CdZn4Te5 (Imm2)

This crystal was derived from HgZn4Te5 (Imm2; itself made from ZnTe by substitution) by replacing Hg by Cd.

Structure relaxed by r2SCAN in our DFT code. Also run on that structure: G0W0@r2SCAN (VASP).

Computing times, on virtual CPUs of a shared AMD EPYC server
Method | k-points | One run
r2SCAN (our DFT code) | 5×5×5 | 2 min on 1 CPU
mBJ (VASP) | 5×5×5 | not given
HSE06 (our DFT code) | 3×3×3 | 61 s on 2 CPUs
HISS (our DFT code) | 3×3×3 | 66 s on 2 CPUs
G0W0@r2SCAN (VASP) | 2×2×2 | not given
One run is the wall time to compute the 10-atom cell from scratch, at fixed geometry with those k-points, plus any analysis of its bands, orbitals and charges, which differs between methods.

The G0W0@r2SCAN gap is rough, as its basis and k-mesh aren't fully converged. Spin-orbit coupling is left out of the properties listed below, though the crystal holds Te. For the thermal conductivity, force constants were fitted to randomly displaced supercells, with k-meshes of their own, for the phonons' Boltzmann equation with three-phonon, four-phonon and isotope scattering. The crystal is perfect, ordered and at its 0 K volume, and conduction and scattering by electrons are left out. With r2SCAN or PBEsol, half of about 90 measured crystals came within a fifth and nine in ten within a factor of 2, not counting the softest and most anharmonic, for which no value is given. A random alloy can conduct several times less than an ordered one, and tens of times less if its masses differ widely. A learned potential lacks long-range dipole forces, and is typically 10 to 25% from DFT.

Orthorhombic, Imm2 (No. 44), with a = 4.380 Å, b = 21.949 Å, c = 6.201 Å
Zn 4d (0, 0.3966, 0.501), 4d (0, 0.2027, 0.499)
Te 2b (0, 1/2, 0.281), 4d (0, 0.1063, 0.242), 4d (0, 0.2999, 0.244)
Cd 2a (0, 0, 0.498)

Band gap (eV): r2SCAN gives 1.58, G0W0@r2SCAN gives 2.19
Formation energy (eV/atom): r2SCAN gives −0.558
Volume per atom (Å³): r2SCAN gives 29.80
Mean lattice thermal conductivity at 300 K (W/(m K)): r2SCAN gives 7.70

In r2SCAN the gap is direct; the valence edge is mainly Te p; the conduction edge is mainly Zn s and Te s. SG4 in the program VASP disagrees on the formation energy, giving −0.344 eV/atom. PBEsol in our DFT code disagrees on the formation energy, giving −0.390 eV/atom.

A sample of this composition has been made, with a cell that fits F-43m (Katayama et al., 2003).

At 0 K, r2SCAN finds no imaginary vibration at the zone centre.